Relaxed structures: CdZn2Se3

One point defect at a time was put into CdZn2Se3: Cd-on-Zn antisite (site 4 of 4); Cd vacancy (site 1 of 2). The perfect cell has 48 atoms. Its lattice was held, and the atoms relaxed.

A neutral Cd-on-Zn antisite (site 4 of 4) in CdZn2Se3 (P3m1), 48-atom cell, relaxed in r2SCAN:
{"group": "P3m1", "cell": {"a": 8.194, "c": 20.385}, "sites": [["Cd", "1a", 0, 0, 0.8405], ["Cd", "1b", "1/3", "2/3", 0.3316], ["Cd", "1b", "1/3", "2/3", 0.6743], ["Cd", "3d", 0.3324, 0.1662, 0.3322], ["Cd", "3d", 0.3371, 0.1685, 0.6703], ["Se", "1a", 0, 0, 0.2787], ["Se", "1a", 0, 0, 0.6201], ["Se", "1a", 0, 0, 0.9689], ["Se", "1b", "1/3", "2/3", 0.1213], ["Se", "1b", "1/3", "2/3", 0.4607], ["Se", "1b", "1/3", "2/3", 0.8035], ["Se", "3d", 0.0036, 0.5018, 0.6182], ["Se", "3d", 0.3328, 0.1664, 0.4615], ["Se", "3d", 0.3347, 0.1674, 0.1222], ["Se", "3d", 0.3501, 0.175, 0.7993], ["Se", "3d", 0.5001, 0.0002, 0.9621], ["Se", "3d", 0.5002, 0.0004, 0.2795], ["Zn", "1a", 0, 0, 0.1587], ["Zn", "1a", 0, 0, 0.5001], ["Zn", "1b", "1/3", "2/3", 0.0008], ["Zn", "3d", 0.0003, 0.5002, 0.1598], ["Zn", "3d", 0.0007, 0.5004, 0.4984], ["Zn", "3d", 0.336, 0.168, 0.002], ["Zn", "3d", 0.5003, 0.0007, 0.8415]]}

A neutral Cd-on-Zn antisite (site 4 of 4) in CdZn2Se3 (P3m1), 48-atom cell, relaxed in PBE:
{"group": "P3m1", "cell": {"a": 8.295, "c": 20.582}, "sites": [["Cd", "1a", 0, 0, 0.8401], ["Cd", "1b", "1/3", "2/3", 0.3315], ["Cd", "1b", "1/3", "2/3", 0.6738], ["Cd", "3d", 0.3325, 0.1662, 0.332], ["Cd", "3d", 0.3369, 0.1684, 0.6699], ["Se", "1a", 0, 0, 0.2794], ["Se", "1a", 0, 0, 0.6203], ["Se", "1a", 0, 0, 0.9687], ["Se", "1b", "1/3", "2/3", 0.1215], ["Se", "1b", "1/3", "2/3", 0.4607], ["Se", "1b", "1/3", "2/3", 0.8032], ["Se", "3d", 0.0034, 0.5017, 0.6186], ["Se", "3d", 0.3329, 0.1664, 0.4615], ["Se", "3d", 0.3346, 0.1673, 0.1224], ["Se", "3d", 0.3496, 0.1748, 0.799], ["Se", "3d", 0.5001, 0.0002, 0.962], ["Se", "3d", 0.5002, 0.0004, 0.2801], ["Zn", "1a", 0, 0, 0.159], ["Zn", "1a", 0, 0, 0.5], ["Zn", "1b", "1/3", "2/3", 0.0007], ["Zn", "3d", 0.0003, 0.5002, 0.16], ["Zn", "3d", 0.0006, 0.5003, 0.4985], ["Zn", "3d", 0.3359, 0.1679, 0.0019], ["Zn", "3d", 0.5004, 0.0008, 0.8411]]}

A neutral Cd vacancy (site 1 of 2) in CdZn2Se3 (P3m1), 48-atom cell, spin-polarized, relaxed in r2SCAN:
{"group": "P3m1", "cell": {"a": 8.194, "c": 20.385}, "sites": [["Cd", "1a", 0, 0, 0.6727], ["Cd", "3d", 0.0118, 0.5059, 0.3289], ["Cd", "3d", 0.5004, 0.0009, 0.6721], ["Se", "1a", 0, 0, 0.1209], ["Se", "1a", 0, 0, 0.452], ["Se", "1a", 0, 0, 0.8028], ["Se", "1c", "2/3", "1/3", 0.2803], ["Se", "1c", "2/3", "1/3", 0.6169], ["Se", "1c", "2/3", "1/3", 0.963], ["Se", "3d", 0.0016, 0.5008, 0.1231], ["Se", "3d", 0.0027, 0.5013, 0.4598], ["Se", "3d", 0.1501, 0.3001, 0.2827], ["Se", "3d", 0.1665, 0.3331, 0.6183], ["Se", "3d", 0.167, 0.3339, 0.9624], ["Se", "3d", 0.5002, 0.0005, 0.8023], ["Zn", "1a", 0, 0, 0.001], ["Zn", "1c", "2/3", "1/3", 0.1602], ["Zn", "1c", "2/3", "1/3", 0.4942], ["Zn", "1c", "2/3", "1/3", 0.8421], ["Zn", "3d", 0.0005, 0.5002, 0.0022], ["Zn", "3d", 0.1591, 0.3183, 0.4963], ["Zn", "3d", 0.1657, 0.3313, 0.1644], ["Zn", "3d", 0.1669, 0.3338, 0.8416]]}

A neutral Cd vacancy (site 1 of 2) in CdZn2Se3 (P3m1), 48-atom cell, spin-polarized, relaxed in PBE:
{"group": "P3m1", "cell": {"a": 8.295, "c": 20.582}, "sites": [["Cd", "1a", 0, 0, 0.6724], ["Cd", "3d", 0.012, 0.506, 0.3287], ["Cd", "3d", 0.5006, 0.0011, 0.6718], ["Se", "1a", 0, 0, 0.1213], ["Se", "1a", 0, 0, 0.4521], ["Se", "1a", 0, 0, 0.8025], ["Se", "1c", "2/3", "1/3", 0.2807], ["Se", "1c", "2/3", "1/3", 0.6171], ["Se", "1c", "2/3", "1/3", 0.9628], ["Se", "3d", 0.0014, 0.5007, 0.1232], ["Se", "3d", 0.0028, 0.5014, 0.4597], ["Se", "3d", 0.1504, 0.3007, 0.283], ["Se", "3d", 0.1666, 0.3331, 0.6189], ["Se", "3d", 0.1669, 0.3339, 0.9623], ["Se", "3d", 0.5002, 0.0005, 0.802], ["Zn", "1a", 0, 0, 0.0011], ["Zn", "1c", "2/3", "1/3", 0.1604], ["Zn", "1c", "2/3", "1/3", 0.4939], ["Zn", "1c", "2/3", "1/3", 0.8417], ["Zn", "3d", 0.0004, 0.5002, 0.002], ["Zn", "3d", 0.1589, 0.3179, 0.4965], ["Zn", "3d", 0.1659, 0.3318, 0.1646], ["Zn", "3d", 0.1669, 0.3338, 0.8413]]}
